Tetragonal SrAgZnGa2 from first principles

SrAgZnGa2 was derived from SrAuZnGa2 (I-4m2) by replacing Au by Ag.

Method
Structure relaxed by r2SCAN in our DFT code. Relaxed separately: the hybrid HSE06 (our DFT code).

Computing times, on virtual CPUs of a shared AMD EPYC server
Method | k-points | One run
r2SCAN (our DFT code) | 8×8×8 | 51 s on 1 CPU
r2SCAN+SOC (our DFT code) | 8×8×8 | 2.4 min on 1 CPU
HSE06 (our DFT code) | 7×7×7 | 63 s on 4 CPUs
One run is the wall time to compute the 5-atom cell from scratch, at fixed geometry with those k-points, plus any analysis of its bands, orbitals and charges, which differs between methods.

The plasma energy is the unscreened one, from the bands' slopes on the Fermi surface, which was sampled on a fine grid of its own, and not on the k-mesh. It is not the plasmon's energy, which is shifted by transitions between bands. Among metals that have been measured, Drude fits to optical data mostly come within 10% of such values for simple and noble metals. They are up to about 40% lower for transition metals and their compounds, and lower still for strongly correlated ones. The mean over directions is a root mean square. The product ρλ of resistivity and mean free path follows from the Fermi surface alone, which was sampled on a fine grid of its own, and not on the k-mesh. It assumes one mean free path λ for all electrons, and gives neither ρ nor λ by itself. The smaller it is, the less resistivity a thin film's or wire's surfaces add. As a guide to real films it is rough: among metals that have been measured, fits to resistivity against thickness match it for some, and are larger for most, at times tenfold. The mean over directions is a harmonic one. HSE06 tends to make a metal's bands too wide and its moments too large, so a GGA is often nearer to measurement.

Structure
data_SrAgZnGa2
_symmetry_space_group_name_H-M 'I-4m2'
_symmetry_Int_Tables_number 119
_cell_length_a 4.447
_cell_length_b 4.447
_cell_length_c 10.639
_cell_angle_alpha 90
_cell_angle_beta 90
_cell_angle_gamma 90
loop_
_atom_site_label
_atom_site_fract_x
_atom_site_fract_y
_atom_site_fract_z
Zn1 0.5 0 0.25
Ga1 0 0 0.3796
Sr1 0 0 0
Ag1 0 0.5 0.25

Properties
Property | r2SCAN | HSE06
Formation energy (eV/atom) | −0.370 | −0.331
Volume per atom (Å³) | 21.04 | 21.57
Drude plasma energy (mean over directions), in eV | 5.80 | n/a
Resistivity times mean free path, ρλ (mean over directions), in 10⁻¹⁶ Ω m² | 12.2 | n/a

It has no band gap in r2SCAN. It has none in HSE06 either. GAM in the program VASP disagrees on the formation energy, giving −0.077 eV/atom.

Stability
At 0 K, PBEsol in our DFT code finds no imaginary vibration in a supercell of 135 atoms.